Relaxed structures: SrCu2AsSb

Films of SrCu2AsSb with (100) faces were cut to different thicknesses. Each has the bulk's composition, and bare surfaces. Indices refer to the conventional cell of the ordered crystal (P4/nmm). The in-plane lattice was held at the bulk's, and all atoms relaxed.

The (100) surface of SrCu2AsSb (P4/nmm), 4.4 Å film, relaxed in r2SCAN:
10
Lattice="4.4555 0 0 0 10.3496 0 0 0 15.2062" pbc="T T F"
As 2.228 5.115 6.228
Sb 0 1.536 6.408
Sr 0 7.386 6.566
Cu 0 4.202 6.665
Cu 2.228 0.31 7.038
Cu 0 10.04 8.168
Cu 2.228 6.148 8.541
Sr 2.228 2.963 8.64
Sb 2.228 8.814 8.799
As 0 5.235 8.978

The (100) surface of SrCu2AsSb (P4/nmm), 4.4 Å film, relaxed in PBEsol:
10
Lattice="4.4076 0 0 0 10.2495 0 0 0 15.2062" pbc="T T F"
As 2.204 5.071 6.255
Sb 0 1.533 6.399
Sr 0 7.323 6.578
Cu 0 4.148 6.665
Cu 2.204 0.3 7.04
Cu 0 9.949 8.166
Cu 2.204 6.101 8.541
Sr 2.204 2.926 8.628
Sb 2.204 8.717 8.807
As 0 5.179 8.951

The (100) surface of SrCu2AsSb (P4/nmm), 6.6 Å film, relaxed in r2SCAN:
15
Lattice="4.4555 0 0 0 10.3496 0 0 0 17.4125" pbc="T T F"
Sb 0 1.371 6.286
As 2.228 5.176 6.396
Sr 0 7.538 6.523
Cu 0 3.999 6.556
Cu 2.228 0.251 6.904
Cu 0 0.101 8.706
Sr 2.228 2.774 8.706
As 0 5.155 8.706
Cu 2.228 6.157 8.706
Sb 2.228 8.817 8.706
Cu 2.228 0.251 10.508
Cu 0 3.999 10.856
Sr 0 7.538 10.889
As 2.228 5.176 11.016
Sb 0 1.371 11.126

The (100) surface of SrCu2AsSb (P4/nmm), 6.6 Å film, relaxed in PBEsol:
15
Lattice="4.4076 0 0 0 10.2495 0 0 0 17.4125" pbc="T T F"
Sb 0 1.365 6.296
As 2.204 5.12 6.427
Sr 0 7.472 6.547
Cu 0 3.956 6.57
Cu 2.204 0.238 6.907
Cu 0 0.107 8.706
Sr 2.204 2.739 8.706
As 0 5.103 8.706
Cu 2.204 6.119 8.706
Sb 2.204 8.729 8.706
Cu 2.204 0.238 10.505
Cu 0 3.956 10.842
Sr 0 7.472 10.865
As 2.204 5.12 10.986
Sb 0 1.365 11.116

The (100) surface of SrCu2AsSb (P4/nmm), 8.8 Å film, relaxed in r2SCAN:
20
Lattice="4.4555 0 0 0 10.3496 0 0 0 19.6187" pbc="T T F"
Sb 0 1.485 6.229
As 2.228 5.235 6.304
Cu 0 4.135 6.534
Sr 0 7.538 6.545
Cu 2.228 0.285 6.899
Cu 0 0.034 8.405
Sr 2.228 2.814 8.6
Cu 2.228 6.268 8.59
As 0 5.194 8.782
Sb 2.228 8.922 8.776
Sb 0 1.428 10.843
As 2.228 5.156 10.837
Cu 0 4.081 11.029
Sr 0 7.536 11.019
Cu 2.228 10.316 11.214
Cu 0 10.065 12.719
Sr 2.228 2.812 13.073
Cu 2.228 6.215 13.085
As 0 5.114 13.314
Sb 2.228 8.865 13.39

The (100) surface of SrCu2AsSb (P4/nmm), 8.8 Å film, relaxed in PBEsol:
20
Lattice="4.4076 0 0 0 10.2495 0 0 0 19.6187" pbc="T T F"
Sb 0 1.485 6.247
As 2.204 5.202 6.362
Cu 0 4.096 6.562
Sr 0 7.498 6.596
Cu 2.204 0.277 6.914
Cu 0 0.051 8.42
Sr 2.204 2.785 8.61
Cu 2.204 6.239 8.625
As 0 5.149 8.781
Sb 2.204 8.852 8.816
Sb 0 1.398 10.803
As 2.204 5.101 10.837
Cu 0 4.011 10.993
Sr 0 7.465 11.009
Cu 2.204 10.199 11.199
Cu 0 9.972 12.705
Sr 2.204 2.752 13.022
Cu 2.204 6.154 13.057
As 0 5.047 13.257
Sb 2.204 8.764 13.372
